Relaxed structures: WCo2Ni

In WCo2Ni, a fraction x of the W atoms was replaced by Mo. Every composition used one cell of 8 atoms with 2 of these sites, and the atoms and the lattice relaxed.

WCo2Ni (I4/mmm), relaxed in PBEsol (our DFT code):
{"group": "I4/mmm", "cell": {"a": 3.6, "c": 6.991}, "sites": [["Co", "4d", 0, 0.5, 0.25], ["Ni", "2b", 0, 0, 0.5], ["W", "2a", 0, 0, 0]]}

WCo2Ni (started in I4/mmm), relaxed in rev-vdW-DF2 (VASP):
{"group": "Fmmm", "cell": {"a": 5.119, "b": 5.12, "c": 7.015}, "sites": [["Co", "8f", 0.25, 0.25, 0.25], ["Ni", "4b", 0, 0, 0.5], ["W", "4a", 0, 0, 0]]}

WCo2Ni (started in I4/mmm), relaxed in mBEEF (VASP):
{"group": "Fmmm", "cell": {"a": 5.068, "b": 5.071, "c": 6.961}, "sites": [["Co", "8f", 0.25, 0.25, 0.25], ["Ni", "4b", 0, 0, 0.5], ["W", "4a", 0, 0, 0]]}

WCo2Ni (I4/mmm), relaxed in r2SCAN+rVV10 (our DFT code):
{"group": "I4/mmm", "cell": {"a": 3.601, "c": 6.981}, "sites": [["Co", "4d", 0, 0.5, 0.25], ["Ni", "2b", 0, 0, 0.5], ["W", "2a", 0, 0, 0]]}

WCo2Ni (started in I4/mmm), relaxed in HSE06 (our DFT code):
{"group": "Fmmm", "cell": {"a": 5.085, "b": 5.093, "c": 6.961}, "sites": [["Co", "8f", 0.25, 0.25, 0.25], ["Ni", "4b", 0, 0, 0.5], ["W", "4a", 0, 0, 0]]}

MoWCo4Ni2 (Cmmm), relaxed in PBEsol (our DFT code):
{"group": "Cmmm", "cell": {"a": 5.084, "b": 6.985, "c": 5.086}, "sites": [["Co", "8m", 0.25, 0.25, 0.2496], ["Mo", "2a", 0, 0, 0], ["Ni", "2b", 0, 0.5, 0], ["Ni", "2d", 0, 0, 0.5], ["W", "2c", 0, 0.5, 0.5]]}

MoWCo4Ni2 (Cmmm), relaxed in rev-vdW-DF2 (VASP):
{"group": "Cmmm", "cell": {"a": 5.113, "b": 7.015, "c": 5.116}, "sites": [["Co", "8m", 0.25, 0.25, 0.2498], ["Mo", "2a", 0, 0, 0], ["Ni", "2b", 0, 0.5, 0], ["Ni", "2d", 0, 0, 0.5], ["W", "2c", 0, 0.5, 0.5]]}

MoWCo4Ni2 (Cmmm), relaxed in mBEEF (VASP):
{"group": "Cmmm", "cell": {"a": 5.067, "b": 6.961, "c": 5.071}, "sites": [["Co", "8m", 0.25, 0.25, 0.2504], ["Mo", "2a", 0, 0, 0], ["Ni", "2b", 0, 0.5, 0], ["Ni", "2d", 0, 0, 0.5], ["W", "2c", 0, 0.5, 0.5]]}

MoWCo4Ni2 (Cmmm), relaxed in r2SCAN+rVV10 (our DFT code):
{"group": "Cmmm", "cell": {"a": 5.088, "b": 6.977, "c": 5.089}, "sites": [["Co", "8m", 0.25, 0.25, 0.2498], ["Mo", "2a", 0, 0, 0], ["Ni", "2b", 0, 0.5, 0], ["Ni", "2d", 0, 0, 0.5], ["W", "2c", 0, 0.5, 0.5]]}

MoWCo4Ni2 (Cmmm), relaxed in HSE06 (our DFT code):
{"group": "Cmmm", "cell": {"a": 5.079, "b": 6.954, "c": 5.086}, "sites": [["Co", "8m", 0.25, 0.25, 0.2495], ["Mo", "2a", 0, 0, 0], ["Ni", "2b", 0, 0.5, 0], ["Ni", "2d", 0, 0, 0.5], ["W", "2c", 0, 0.5, 0.5]]}

MoWCo4Ni2 (Cmmm), relaxed in LDA (SIESTA):
{"group": "Cmmm", "cell": {"a": 5.045, "b": 6.94, "c": 5.043}, "sites": [["Co", "8m", 0.25, 0.25, 0.2496], ["Mo", "2a", 0, 0, 0], ["Ni", "2b", 0, 0.5, 0], ["Ni", "2d", 0, 0, 0.5], ["W", "2c", 0, 0.5, 0.5]]}

MoCo2Ni (Fmmm), relaxed in r2SCAN (our DFT code):
{"group": "Fmmm", "cell": {"a": 5.099, "b": 5.1, "c": 6.99}, "sites": [["Co", "8f", 0.25, 0.25, 0.25], ["Mo", "4a", 0, 0, 0], ["Ni", "4b", 0, 0, 0.5]]}

MoCo2Ni (Fmmm), relaxed in PBEsol (our DFT code):
{"group": "Fmmm", "cell": {"a": 5.078, "b": 5.08, "c": 6.979}, "sites": [["Co", "8f", 0.25, 0.25, 0.25], ["Mo", "4a", 0, 0, 0], ["Ni", "4b", 0, 0, 0.5]]}

MoCo2Ni (Fmmm), relaxed in mBEEF (VASP):
{"group": "Fmmm", "cell": {"a": 5.068, "b": 5.072, "c": 6.958}, "sites": [["Co", "8f", 0.25, 0.25, 0.25], ["Mo", "4a", 0, 0, 0], ["Ni", "4b", 0, 0, 0.5]]}

MoCo2Ni (Fmmm), relaxed in r2SCAN+rVV10 (our DFT code):
{"group": "Fmmm", "cell": {"a": 5.085, "b": 5.086, "c": 6.971}, "sites": [["Co", "8f", 0.25, 0.25, 0.25], ["Mo", "4a", 0, 0, 0], ["Ni", "4b", 0, 0, 0.5]]}

MoCo2Ni (Fmmm), relaxed in HSE06 (our DFT code):
{"group": "Fmmm", "cell": {"a": 5.071, "b": 5.077, "c": 6.949}, "sites": [["Co", "8f", 0.25, 0.25, 0.25], ["Mo", "4a", 0, 0, 0], ["Ni", "4b", 0, 0, 0.5]]}

MoCo2Ni (Fmmm), relaxed in LDA (SIESTA):
{"group": "Fmmm", "cell": {"a": 5.037, "b": 5.038, "c": 6.94}, "sites": [["Co", "8f", 0.25, 0.25, 0.25], ["Mo", "4a", 0, 0, 0], ["Ni", "4b", 0, 0, 0.5]]}
